Relaxed structures: As2Sb2S3Te3

In As2Sb2S3Te3, a fraction x of the S atoms was replaced by Se. Every composition used one cell of 20 atoms with 6 of these sites, and the atoms and the lattice relaxed.

As2Sb2S3Te3 (P-1), relaxed in PBE+D3(BJ):
{"group": "P-1", "cell": {"a": 3.975, "b": 6.911, "c": 9.604, "alpha": 83.38, "beta": 78.06, "gamma": 89.94}, "sites": [["As", "2i", 0.4049, 0.8175, 0.19], ["S", "1a", 0, 0, 0], ["S", "2i", 0.3267, 0.0786, 0.3466], ["Sb", "2i", 0.0992, 0.7297, 0.8016], ["Te", "1e", 0.5, 0.5, 0], ["Te", "2i", 0.1807, 0.3701, 0.6373]]}

As2Sb2Se2STe3 (P-1), relaxed in PBE+D3(BJ):
{"group": "P-1", "cell": {"a": 4.013, "b": 6.979, "c": 9.736, "alpha": 83.2, "beta": 78.16, "gamma": 89.95}, "sites": [["As", "2i", 0.4069, 0.8112, 0.1857], ["S", "1a", 0, 0, 0], ["Sb", "2i", 0.0966, 0.7288, 0.8063], ["Se", "2i", 0.3218, 0.0773, 0.3575], ["Te", "1e", 0.5, 0.5, 0], ["Te", "2i", 0.1765, 0.3756, 0.6452]]}

As2Sb2Se3Te3 (P-1), relaxed in PBE+D3(BJ):
{"group": "P-1", "cell": {"a": 4.034, "b": 7.012, "c": 9.807, "alpha": 83.16, "beta": 78.17, "gamma": 89.92}, "sites": [["As", "2i", 0.405, 0.8112, 0.1897], ["Sb", "2i", 0.0993, 0.7197, 0.8013], ["Se", "1a", 0, 0, 0], ["Se", "2i", 0.3218, 0.0797, 0.3572], ["Te", "1e", 0.5, 0.5, 0], ["Te", "2i", 0.1789, 0.3728, 0.64]]}
